Trigonal Rb4SeSO6 from first principles

Rb4SeSO6 was derived from K2SO3 (P-3m1) by replacing 50% of the S by Se in an ordered pattern, then replacing K by Rb.

Method
The geometry is from r2SCAN (our DFT code, 500 eV cutoff) under symmetry constraints. Single-point runs followed with the hybrid HSE06 (our DFT code). Values from PBEsol (our DFT code) follow a separate relaxation.

Computing times, on virtual CPUs of a shared AMD EPYC server
Method | k-points | One run
r2SCAN (our DFT code) | 5×5×3 | 44 s on 1 CPU
PBEsol (our DFT code) | 5×5×3 | 22 s on 1 CPU
r2SCAN+D3(BJ) (our DFT code) | 5×5×3 | 30 s on 1 CPU
TASK (VASP) | 5×5×3 | not given
PBE0-1/3 (our DFT code) | 3×3×2 | 55 s on 1 CPU
HSE06 (our DFT code) | 3×3×2 | 45 s on 1 CPU
HSE06+BSE (VASP) | 5×5×4 | not given
One run is the wall time to compute the 12-atom cell from scratch, at fixed geometry with those k-points, plus any analysis of its bands, orbitals and charges, which differs between methods. The time of a method with +BSE in its name includes its semilocal bands and screening, but not the run whose gap it borrows.

The formation energy's elemental references include the S8 molecule.

Structure
The crystal is trigonal (P3m1). Its primitive cell in POSCAR format:
Rb4SeSO6
1.0
3.1338 5.4278 0
-6.2675 0 0
0 0 7.383
O Se S Rb
6 1 1 4
Direct
0.1926 0.8074 0.7725
0.7961 0.2039 0.2334
0.1926 0.3853 0.7725
0.7961 0.5923 0.2334
0.6147 0.8074 0.7725
0.4077 0.2039 0.2334
0.3333 0.6667 0.6735
0.6667 0.3333 0.3162
0 0 0.0082
0 0 0.5001
0.3333 0.6667 0.153
0.6667 0.3333 0.8313

Stability
At 0 K, r2SCAN finds no imaginary vibration at the zone centre, though PBEsol finds it unstable, with imaginary vibration at the zone centre (down to 40i cm⁻¹).

Properties
Band gap (eV): r2SCAN gives 4.63, HSE06 gives 5.58, PBEsol gives 4.18
Formation energy (eV/atom): r2SCAN gives −1.715, PBEsol gives −1.636
Volume per atom (Å³): r2SCAN gives 20.93, PBEsol gives 20.73
Mean static permittivity: r2SCAN gives 7.3, PBEsol gives 9.2

In r2SCAN the gap is indirect; the valence edge is mainly O p and S p. PBE0-1/3 typically makes a semiconductor's gap 1.1 eV too wide. The hybrid PBE0-1/3 in our DFT code disagrees on the band gap, giving 7.06 eV. TASK in the program GPAW has no result, as it didn't converge within the allowed steps. Excitons were added by the Bethe-Salpeter equation (HSE06+BSE, in VASP), on PBEsol bands moved rigidly to the gap of HSE06. In tests, such excitons' binding energies lay up to 35% above those of published calculations. The ions are held still. In a polar crystal their screening weakens the real binding, at times severalfold if it is well under 1 eV. The equation's k-mesh and limited bands can put its refractive index 5% off, or 10% near the absorption edge. HSE06's gap is often 1 to 3 eV too narrow in a wide-gap crystal, and about 1 eV in a thin film, which puts the excitons too low by as much, and an index up to 15% too high. In HSE06+BSE, the lowest direct exciton's binding energy is 1.85 eV, the lowest bright exciton's energy is 4.11 eV and the mean refractive index at 589 nm is 1.73. The binding energy counts from the smallest direct gap, and that exciton is dark or weak.